Computed properties of LiSc2NbO6 (P21/c)

This crystal was derived from LiLa2NbO6 (P21/c) by replacing La by Sc.

HSE06: hybrid DFT, gave the structure
r2SCAN: meta-GGA DFT, relaxed for itself
SevenNet-0: machine-learned potential, relaxed for itself

Computing times, on virtual CPUs of a shared AMD EPYC server
Method | k-points | One run
HSE06 | 5×4×3 | 1.7 min on 2 CPUs
r2SCAN | 5×4×3 | 57 s on 1 CPU
r2SCAN+D3(BJ) | 5×4×3 | 58 s on 2 CPUs
DSH | 3×2×2 | 67 s on 1 CPU
SevenNet-0 | n/a | under 1 s on 1 CPU
One run is the wall time to compute the 20-atom cell from scratch, at fixed geometry with those k-points, plus any analysis of its bands, orbitals and charges, which differs between methods. One run of DSH leaves out the run for its permittivity.

The crystal is monoclinic (P21/c). Its primitive cell in POSCAR format:
LiSc2NbO6
1.0
5.0512 0 0.1001
0 5.2519 0
-4.8648 0 8.2196
Li O Nb Sc
2 12 2 4
Direct
0 0.5 0.5
0 0 0
0.1384 0.7048 0.9344
0.8616 0.2952 0.0656
0.8616 0.2048 0.5656
0.1384 0.7952 0.4344
0.2021 0.2171 0.89
0.7979 0.7829 0.11
0.7979 0.7171 0.61
0.2021 0.2829 0.39
0.4683 0.6076 0.7937
0.5317 0.3924 0.2063
0.5317 0.1076 0.7063
0.4683 0.8924 0.2937
0.5 0.5 0
0.5 0 0.5
0.1958 0.5588 0.238
0.8042 0.4412 0.762
0.8042 0.0588 0.262
0.1958 0.9412 0.738

Property | Method and value
Band gap (eV) | HSE06 gives 5.04, r2SCAN gives 3.87
Formation energy (eV/atom) | HSE06 gives −3.139, r2SCAN gives −3.267, SevenNet-0 gives −2.990
Volume per atom (Å³) | HSE06 gives 11.03, r2SCAN gives 10.99, SevenNet-0 gives 11.47
Harmonic-mean electron mass (m_e) | HSE06 gives 1.385, r2SCAN gives 1.431
Harmonic-mean hole mass (m_e) | HSE06 gives 6.57
Highest TO phonon at Γ (cm⁻¹) | SevenNet-0 gives 731

In HSE06 the gap is indirect.

At 0 K, PBEsol in a DFT program finds a vibration that is very soft or unstable.